Relaxed structures: Ru5CuAl6

A uniaxial stress strained Ru5CuAl6 along [001]. Positive strain is tensile. The atoms and the rest of the lattice relaxed, so that the only stress is the imposed one.

Ru5CuAl6 (Cmmm), -1.2% uniaxial strain along [001], relaxed in PBEsol (VASP):
{"group": "Cmmm", "cell": {"a": 5.977, "b": 17.754, "c": 2.966}, "sites": [["Al", "4e", 0.25, 0.25, 0], ["Al", "8p", 0.2388, 0.4139, 0], ["Cu", "2d", 0, 0, 0.5], ["Ru", "2c", 0, 0.5, 0.5], ["Ru", "4j", 0, 0.1614, 0.5], ["Ru", "4j", 0, 0.3306, 0.5]]}

Ru5CuAl6 (Cmmm), -2.4% uniaxial strain along [001], relaxed in PBEsol (VASP):
{"group": "Cmmm", "cell": {"a": 6.001, "b": 17.812, "c": 2.93}, "sites": [["Al", "4e", 0.25, 0.25, 0], ["Al", "8p", 0.2393, 0.4142, 0], ["Cu", "2d", 0, 0, 0.5], ["Ru", "2c", 0, 0.5, 0.5], ["Ru", "4j", 0, 0.1617, 0.5], ["Ru", "4j", 0, 0.3309, 0.5]]}

Ru5CuAl6 (Cmmm), -3.6% uniaxial strain along [001], relaxed in PBEsol (VASP):
{"group": "Cmmm", "cell": {"a": 6.025, "b": 17.87, "c": 2.894}, "sites": [["Al", "4e", 0.25, 0.25, 0], ["Al", "8p", 0.2399, 0.4144, 0], ["Cu", "2d", 0, 0, 0.5], ["Ru", "2c", 0, 0.5, 0.5], ["Ru", "4j", 0, 0.1621, 0.5], ["Ru", "4j", 0, 0.3311, 0.5]]}

Ru5CuAl6 (Cmmm), -3.6% uniaxial strain along [001], other dimensions held, relaxed in PBEsol (VASP):
{"group": "Cmmm", "cell": {"a": 5.953, "b": 17.699, "c": 2.894}, "sites": [["Al", "4e", 0.25, 0.25, 0], ["Al", "8p", 0.2407, 0.4147, 0], ["Cu", "2d", 0, 0, 0.5], ["Ru", "2c", 0, 0.5, 0.5], ["Ru", "4j", 0, 0.162, 0.5], ["Ru", "4j", 0, 0.3312, 0.5]]}
